Relaxed structures: Li4Pt3Si

In Li4Pt3Si, one Si atom in 4 was replaced by As, Sn or Bi. All runs used one cell of 32 atoms, in which the atoms and the lattice relaxed.

Li4Pt3Si (R32), relaxed in r2SCAN (VASP):
{"group": "R32", "cell": {"a": 6.921, "c": 16.33}, "sites": [["Li", "6c", 0, 0, 0.2261], ["Li", "18f", 0.0218, 0.2611, 0.9183], ["Pt", "9d", 0, 0.6092, 0], ["Pt", "9e", 0, 0.7374, 0.5], ["Si", "6c", 0, 0, 0.3981]]}

Li4Pt3Si (R32), relaxed in PBEsol (VASP):
{"group": "R32", "cell": {"a": 6.916, "c": 16.237}, "sites": [["Li", "6c", 0, 0, 0.2255], ["Li", "18f", 0.022, 0.2612, 0.9187], ["Pt", "9d", 0, 0.6078, 0], ["Pt", "9e", 0, 0.7376, 0.5], ["Si", "6c", 0, 0, 0.3984]]}

As substituting for Si in Li4Pt3Si (R32), 1 in 4, relaxed in r2SCAN (VASP):
{"group": "R3", "cell": {"a": 6.949, "c": 32.741}, "sites": [["As", "3a", 0, 0, 0.8025], ["Li", "3a", 0, 0, 0.1125], ["Li", "3a", 0, 0, 0.3869], ["Li", "3a", 0, 0, 0.6133], ["Li", "3a", 0, 0, 0.8877], ["Li", "9b", 0.0221, 0.7615, 0.0408], ["Li", "9b", 0.0222, 0.7619, 0.5409], ["Li", "9b", 0.093, 0.6887, 0.6258], ["Li", "9b", 0.0943, 0.6892, 0.1251], ["Pt", "9b", 0.001, 0.3911, 0], ["Pt", "9b", 0.0017, 0.2637, 0.2504], ["Pt", "9b", 0.0591, 0.3437, 0.8338], ["Pt", "9b", 0.0674, 0.4004, 0.4158], ["Si", "3a", 0, 0, 0.2], ["Si", "3a", 0, 0, 0.3008], ["Si", "3a", 0, 0, 0.6988]]}

As substituting for Si in Li4Pt3Si (R32), 1 in 4, relaxed in PBEsol (VASP):
{"group": "R3", "cell": {"a": 6.944, "c": 32.547}, "sites": [["As", "3a", 0, 0, 0.1976], ["Li", "3a", 0, 0, 0.1122], ["Li", "3a", 0, 0, 0.3868], ["Li", "3a", 0, 0, 0.6131], ["Li", "3a", 0, 0, 0.8877], ["Li", "9b", 0.0221, 0.7599, 0.0407], ["Li", "9b", 0.0229, 0.7625, 0.5416], ["Li", "9b", 0.0948, 0.6896, 0.6259], ["Li", "9b", 0.0952, 0.6889, 0.1262], ["Pt", "9b", 0.0002, 0.2655, 0.2508], ["Pt", "9b", 0.0107, 0.3944, 0.4996], ["Pt", "9b", 0.0591, 0.3342, 0.3333], ["Pt", "9b", 0.0713, 0.4027, 0.4162], ["Si", "3a", 0, 0, 0.301], ["Si", "3a", 0, 0, 0.6993], ["Si", "3a", 0, 0, 0.7995]]}

Sn substituting for Si in Li4Pt3Si (R32), 1 in 4, relaxed in r2SCAN (VASP):
{"group": "R3", "cell": {"a": 7.001, "c": 32.91}, "sites": [["Li", "3a", 0, 0, 0.1112], ["Li", "3a", 0, 0, 0.3853], ["Li", "3a", 0, 0, 0.6137], ["Li", "3a", 0, 0, 0.8912], ["Li", "9b", 0.022, 0.7585, 0.0396], ["Li", "9b", 0.0281, 0.7645, 0.5395], ["Li", "9b", 0.0892, 0.6873, 0.6255], ["Li", "9b", 0.0971, 0.6826, 0.1235], ["Pt", "9b", 0.0028, 0.2796, 0.7488], ["Pt", "9b", 0.007, 0.2678, 0.2516], ["Pt", "9b", 0.0621, 0.3374, 0.3333], ["Pt", "9b", 0.0646, 0.3706, 0.8333], ["Si", "3a", 0, 0, 0.2045], ["Si", "3a", 0, 0, 0.3022], ["Si", "3a", 0, 0, 0.7015], ["Sn", "3a", 0, 0, 0.8049]]}

Sn substituting for Si in Li4Pt3Si (R32), 1 in 4, relaxed in PBEsol (VASP):
{"group": "R3", "cell": {"a": 6.991, "c": 32.724}, "sites": [["Li", "3a", 0, 0, 0.1106], ["Li", "3a", 0, 0, 0.3857], ["Li", "3a", 0, 0, 0.6135], ["Li", "3a", 0, 0, 0.8915], ["Li", "9b", 0.0219, 0.7587, 0.0394], ["Li", "9b", 0.0296, 0.7654, 0.5393], ["Li", "9b", 0.0889, 0.6864, 0.6258], ["Li", "9b", 0.0958, 0.6829, 0.1234], ["Pt", "9b", 0.0035, 0.2791, 0.7489], ["Pt", "9b", 0.0075, 0.2686, 0.2515], ["Pt", "9b", 0.0633, 0.3375, "1/3"], ["Pt", "9b", 0.0672, 0.3718, 0.8332], ["Si", "3a", 0, 0, 0.2049], ["Si", "3a", 0, 0, 0.3019], ["Si", "3a", 0, 0, 0.7018], ["Sn", "3a", 0, 0, 0.8051]]}

Bi substituting for Si in Li4Pt3Si (R32), 1 in 4, relaxed in r2SCAN (VASP):
{"group": "R3", "cell": {"a": 7.027, "c": 33.043}, "sites": [["Bi", "3a", 0, 0, 0.8069], ["Li", "3a", 0, 0, 0.1101], ["Li", "3a", 0, 0, 0.3845], ["Li", "3a", 0, 0, 0.614], ["Li", "3a", 0, 0, 0.8939], ["Li", "9b", 0.0214, 0.757, 0.0397], ["Li", "9b", 0.0305, 0.7689, 0.5393], ["Li", "9b", 0.086, 0.6859, 0.6259], ["Li", "9b", 0.1011, 0.6843, 0.1222], ["Pt", "9b", 0.002, 0.2808, 0.748], ["Pt", "9b", 0.0089, 0.2702, 0.2519], ["Pt", "9b", 0.0615, 0.3364, 0.3333], ["Pt", "9b", 0.0681, 0.3829, 0.8335], ["Si", "3a", 0, 0, 0.2062], ["Si", "3a", 0, 0, 0.3019], ["Si", "3a", 0, 0, 0.701]]}

Bi substituting for Si in Li4Pt3Si (R32), 1 in 4, relaxed in PBEsol (VASP):
{"group": "R3", "cell": {"a": 7.018, "c": 32.836}, "sites": [["Bi", "3a", 0, 0, 0.8072], ["Li", "3a", 0, 0, 0.1093], ["Li", "3a", 0, 0, 0.385], ["Li", "3a", 0, 0, 0.614], ["Li", "3a", 0, 0, 0.8944], ["Li", "9b", 0.0222, 0.7585, 0.0394], ["Li", "9b", 0.0315, 0.7687, 0.5392], ["Li", "9b", 0.0865, 0.6861, 0.6261], ["Li", "9b", 0.0995, 0.6847, 0.1221], ["Pt", "9b", 0.0032, 0.2802, 0.7481], ["Pt", "9b", 0.0089, 0.2711, 0.2519], ["Pt", "9b", 0.0628, 0.3366, 0.3333], ["Pt", "9b", 0.0717, 0.3843, 0.8332], ["Si", "3a", 0, 0, 0.2068], ["Si", "3a", 0, 0, 0.3017], ["Si", "3a", 0, 0, 0.7013]]}
